Orthorhombic Na2Bi2SO3 from first principles

This crystal was derived from NaBiS2 (I41/amd) by replacing 75% of the S by O in an ordered pattern.

We optimised the atoms and lattice with plane-wave r2SCAN in VASP, keeping the symmetry. We then ran the hybrid HSE06@PBE (GPAW) on the result. For comparison we relaxed it with PBE (VASP).

Computing times, on virtual CPUs of a shared server
Method | k-points | One run
r2SCAN (VASP) | 6×6×6 | not given
PBE (VASP) | 6×6×6 | not given
mBJ (VASP) | 6×6×6 | not given
HSE06@PBE (GPAW) | 4×4×4 | 24 min on 4 CPUs
One run is the wall time to compute the 8-atom cell from scratch, at fixed geometry with those k-points, plus any analysis of its bands, orbitals and charges, which differs between methods.

An atom moved by 0.9 Å as the cell relaxed, so its bonds may not be those that it was built with. The cell's proportions changed by 48% as it relaxed. A machine-learned potential finds that this structure, once disturbed, distorts and gains at least 41 meV per atom. Spin-orbit coupling is left out of the properties listed below, though the crystal holds Bi. The formation energy's elemental references include the S8 molecule. In r2SCAN, the conduction edge lies off the points of symmetry and was only roughly located, which at times puts the electron mass 10% or more off.

The crystal is orthorhombic (Imm2). Its primitive cell in POSCAR format:
Na2Bi2SO3
1.0
-2.3678 2.334 7.2909
2.3678 -2.334 7.2909
2.3678 2.334 -7.2909
Na S O Bi
2 1 3 2
Direct
0.0546 0.0546 0
0.7427 0.2427 0.5
0.4487 0.9487 0.5
0.076 0.576 0.5
0.6951 0.6951 0
0.2136 0.2136 0
0.2277 0.7277 0.5
0.5415 0.5415 0

Method | Band gap (eV) | Formation energy (eV/atom) | Volume per atom (Å³) | Harmonic-mean electron mass (m_e)
r2SCAN | 1.86 | −1.225 | 20.15 | 0.673
HSE06@PBE | 2.18 | n/a | n/a | n/a
PBE | 1.56 | −1.122 | 20.62 | 0.569

In r2SCAN the gap is nearly direct; the valence edge is mainly O p, S p and Bi s; the conduction edge is mainly Bi p. mBJ in the program VASP disagrees on the harmonic-mean electron mass, giving 0.887 m_e.

At 0 K, the machine-learned potential MACE-MPA-0 finds it unstable, with imaginary vibration at the zone centre (down to 240i cm⁻¹).